Relaxed structures: KBiHf2Se6

In KBiHf2Se6, every Hf atom was replaced by Ti or Zr. Each began in the structure of KBiHf2Se6, and the atoms and the lattice relaxed within its symmetry.

KBiHf2Se6 (P4/mmm), unstable to distortion according to a learned potential, relaxed in PBE (VASP):
{"group": "P4/mmm", "cell": {"a": 5.279, "c": 10.188}, "sites": [["Bi", "1c", 0.5, 0.5, 0], ["Hf", "2g", 0, 0, 0.2456], ["K", "1d", 0.5, 0.5, 0.5], ["Se", "1a", 0, 0, 0], ["Se", "1b", 0, 0, 0.5], ["Se", "4i", 0, 0.5, 0.2022]]}

KBiTi2Se6 (P4/mmm), held on the lattice of KBiHf2Se6, relaxed in PBE (VASP):
{"group": "P4/mmm", "cell": {"a": 5.279, "c": 10.189}, "sites": [["Bi", "1c", 0.5, 0.5, 0], ["K", "1d", 0.5, 0.5, 0.5], ["Se", "1a", 0, 0, 0], ["Se", "1b", 0, 0, 0.5], ["Se", "4i", 0, 0.5, 0.1971], ["Ti", "2g", 0, 0, 0.2415]]}
